CrCu8 (I4/mmm)

The starting structure is a calculated one from the Alexandria database (agm002266211).

How was it computed?
We optimised the atoms and lattice with plane-wave r2SCAN in our DFT code, keeping the symmetry. We then ran the hybrid HSE06 (our DFT code) on the result. For comparison we relaxed it with PBEsol (our DFT code).

Computing times, on virtual CPUs of a shared AMD EPYC server
Method | k-points | One run
r2SCAN (our DFT code) | 9×9×9 | 2.2 min on 1 CPU
r2SCAN (VASP) | 9×9×9 | not given
PBEsol (our DFT code) | 9×9×9 | 76 s on 1 CPU
r2SCAN (our DFT code, second run) | 9×9×9 | 40 s on 2 CPUs
HSE06 (our DFT code) | 9×9×9 | 56 s on 16 CPUs
HSEsol (our DFT code) | 9×9×9 | 60 s on 16 CPUs
PBEsol+DMFT (w2dynamics) | 10×10×10 | not given
One run is the wall time to compute the 9-atom cell from scratch, at fixed geometry with those k-points, plus any analysis of its bands, orbitals and charges, which differs between methods. DMFT's k-points and times are for primitive cells, which can have fewer atoms, and one run covers its bands and all the iterations of its loop.

r2SCAN tends to overstate a metal's moments. HSE06 tends to make a metal's bands too wide and its moments too large, so a GGA is often nearer to measurement. The density of states is a broadened average over interpolated bands, and can be 20% or more from the value at the Fermi level itself. Bulk CrCu8 was computed with parallel spins. At its relaxed geometry under PBEsol, the lower of two antiparallel starts ends about 35 meV per magnetic atom higher, and no other order was tried.

Where are the atoms?
The crystal is tetragonal (I4/mmm). Its primitive cell in extended XYZ format, in Å:
9
Lattice="-3.8298 3.8298 1.824 3.8298 -3.8298 1.824 3.8298 3.8298 -1.824" pbc="T T T"
Cr 0 0 0
Cu 2.527 2.527 0
Cu 1.302 1.302 1.824
Cu 1.302 -1.302 1.824
Cu -1.302 1.302 1.824
Cu 2.577 0 0
Cu 5.083 0 0
Cu 0 2.577 0
Cu 0 5.083 0

What does the calculation predict?
Property | r2SCAN | HSE06 | PBEsol
Formation energy (eV/atom) | 0.071 | n/a | 0.123
Spin moment per atom (μB) | 0.48 | 0.49 | 0.44
Volume per atom (Å³) | 11.89 | n/a | 11.66
Bulk modulus (GPa) | n/a | n/a | 159
Density of states at E_F (states/eV per atom) | 0.33 | 0.22 | 0.41
Shear modulus (GPa) | n/a | n/a | 56

It has no band gap in r2SCAN. It has none in HSE06 or HSEsol either. Dynamical mean-field theory (PBEsol+DMFT in w2dynamics; U = 4.5 eV and J = 0.7 eV on Cr d) describes the paramagnet at 600 K. Such results depend on U and J. The paramagnet is a metal whose carriers scatter off the localised d electrons of Cr, so no mass enhancement is given. It has unscreened d moments of up to 4.1 μB.

What is known of its stability?
At 0 K, PBEsol finds no imaginary vibration at the zone centre. In r2SCAN it is unstable against its elements.